Relaxed structures: Cd4S2SeTe

In Cd4S2SeTe, every Cd atom was replaced by Mg, Zn, Hg or Pb. Each began in the structure of Cd4S2SeTe, and the atoms and the lattice relaxed within its symmetry.

Mg4S2SeTe (P3m1), relaxed in PBEsol (VASP):
{"group": "P3m1", "cell": {"a": 4.2, "c": 13.526}, "sites": [["Mg", "1a", 0, 0, 0.2272], ["Mg", "1a", 0, 0, 0.7488], ["Mg", "1c", "2/3", "1/3", 0.0003], ["Mg", "1c", "2/3", "1/3", 0.5213], ["S", "1c", "2/3", "1/3", 0.181], ["S", "1c", "2/3", "1/3", 0.702], ["Se", "1a", 0, 0, 0.9395], ["Te", "1a", 0, 0, 0.4339]]}

Zn4S2SeTe (P3m1), relaxed in PBEsol (VASP):
{"group": "P3m1", "cell": {"a": 3.959, "c": 13.025}, "sites": [["S", "1c", "2/3", "1/3", 0.1807], ["S", "1c", "2/3", "1/3", 0.697], ["Se", "1a", 0, 0, 0.9372], ["Te", "1a", 0, 0, 0.4347], ["Zn", "1a", 0, 0, 0.2333], ["Zn", "1a", 0, 0, 0.7491], ["Zn", "1c", "2/3", "1/3", 0.0021], ["Zn", "1c", "2/3", "1/3", 0.5199]]}

Hg4S2SeTe (P3m1), held on the lattice of Cd4S2SeTe, relaxed in PBEsol (VASP):
{"group": "P3m1", "cell": {"a": 4.281, "c": 14.04}, "sites": [["Hg", "1a", 0, 0, 0.2343], ["Hg", "1a", 0, 0, 0.7482], ["Hg", "1c", "2/3", "1/3", 0.0014], ["Hg", "1c", "2/3", "1/3", 0.5191], ["S", "1c", "2/3", "1/3", 0.1823], ["S", "1c", "2/3", "1/3", 0.6978], ["Se", "1a", 0, 0, 0.937], ["Te", "1a", 0, 0, 0.4338]]}
